Relaxed structures: SiGe

Films of SiGe with (11-20) faces were cut to different thicknesses. Hydrogen caps every broken bond. The in-plane lattice was held at the bulk's, and all atoms relaxed.

The (11-20) surface of SiGe (P63mc), 3.9 Å film, hydrogen-capped, relaxed in PBE (GPAW):
16
Lattice="6.5236 0 0 0 6.8463 0 0 0 17.5146" pbc="T T F"
H 0.497 1.862 6.523
H 3.759 4.984 6.523
H 3.608 1.836 6.564
H 0.347 5.01 6.564
Si 4.095 1.125 7.797
Ge 6.508 1.122 7.803
Si 0.833 5.721 7.797
Ge 3.246 5.724 7.803
Si 0.833 2.298 9.717
Ge 3.246 2.301 9.712
Si 4.095 4.549 9.717
Ge 6.508 4.545 9.712
H 0.347 1.587 10.95
H 3.759 1.561 10.992
H 0.497 5.285 10.992
H 3.608 5.26 10.95
